Relaxed structures: NaBiSn2O6

In NaBiSn2O6, one Sn atom in 6 (site 2 of 2) was replaced by Ga, In or Sb. All runs used one cell of 30 atoms, in which the atoms and the lattice relaxed.

Ga substituting for Sn (site 2 of 2) in NaBiSn2O6 (R3), 1 in 6, spin-polarized, relaxed in PBEsol (VASP):
30
Lattice="-5.6054 0 0 2.8027 -4.8544 0 0 0 14.0684" pbc="T T T"
Na 0 -3.236 0.778
O -3.294 -3.363 1.274
O -1.045 -1.171 1.274
O -4.068 -0.32 1.274
Sn -2.803 -1.618 2.236
Bi 0 0 3.037
O -1.693 -2.83 3.522
O -4.407 -1.973 3.522
O -2.308 -0.051 3.522
Sn 0 -3.236 4.567
Na -2.803 -1.618 5.535
O -1.096 -4.398 5.992
O 1.554 -3.604 5.992
O -0.458 -1.707 5.992
Ga 0 0 6.877
Bi 0 -3.236 7.602
O -2.214 -3.307 8.183
O -4.56 -1.283 8.183
O -1.634 -0.264 8.183
Sn -2.803 -1.618 9.214
Na 0 0 10.084
O -3.838 -2.801 10.631
O -1.261 -1.924 10.631
O -3.309 -0.13 10.631
Sn 0 -3.236 11.587
Bi -2.803 -1.618 12.381
O 1.106 -4.448 12.883
O -1.603 -3.588 12.883
O 0.497 -1.672 12.883
Sn 0 0 13.928

In substituting for Sn (site 2 of 2) in NaBiSn2O6 (R3), 1 in 6, spin-polarized, relaxed in PBEsol (VASP):
30
Lattice="-5.6648 0 0 2.8324 -4.9058 0 0 0 14.1544" pbc="T T T"
Na 0 -3.271 0.791
O -3.313 -3.4 1.262
O -1.063 -1.169 1.262
O -4.121 -0.337 1.262
Sn -2.832 -1.635 2.221
Bi 0 0 2.996
O -1.711 -2.871 3.491
O -4.463 -1.988 3.491
O -2.322 -0.047 3.491
Sn 0 -3.271 4.533
Na -2.832 -1.635 5.446
O -0.983 -4.481 5.972
O 1.54 -3.517 5.972
O -0.557 -1.814 5.972
In 0 0 6.926
Bi 0 -3.271 7.605
O -2.162 -3.291 8.314
O -4.601 -1.387 8.314
O -1.733 -0.227 8.314
Sn -2.832 -1.635 9.341
Na 0 0 10.24
O -3.867 -2.829 10.761
O -1.281 -1.935 10.761
O -3.349 -0.142 10.761
Sn 0 -3.271 11.688
Bi -2.832 -1.635 12.496
O 1.116 -4.496 12.975
O -1.619 -3.624 12.975
O 0.504 -1.692 12.975
Sn 0 0 13.992

Sb substituting for Sn (site 2 of 2) in NaBiSn2O6 (R3), 1 in 6, relaxed in PBEsol (VASP):
30
Lattice="-5.6868 0 0 2.8434 -4.9249 0 0 0 14.1627" pbc="T T T"
Na 0 -3.283 0.792
O -3.324 -3.414 1.268
O -1.068 -1.171 1.268
O -4.138 -0.339 1.268
Sn -2.843 -1.642 2.23
Bi 0 0 2.994
O -1.722 -2.864 3.515
O -4.463 -2.002 3.515
O -2.345 -0.059 3.515
Sn 0 -3.283 4.52
Na -2.843 -1.642 5.479
O -1.103 -4.429 5.995
O 1.543 -3.666 5.995
O -0.441 -1.756 5.995
Sb 0 0 7.001
Bi 0 -3.283 7.717
O -2.373 -3.329 8.236
O -4.54 -1.206 8.236
O -1.618 -0.39 8.236
Sn -2.843 -1.642 9.328
Na 0 0 10.32
O -3.922 -2.817 10.731
O -1.286 -1.988 10.731
O -3.322 -0.12 10.731
Sn 0 -3.283 11.71
Bi -2.843 -1.642 12.473
O 1.131 -4.52 12.972
O -1.637 -3.644 12.972
O 0.506 -1.686 12.972
Sn 0 0 14.007
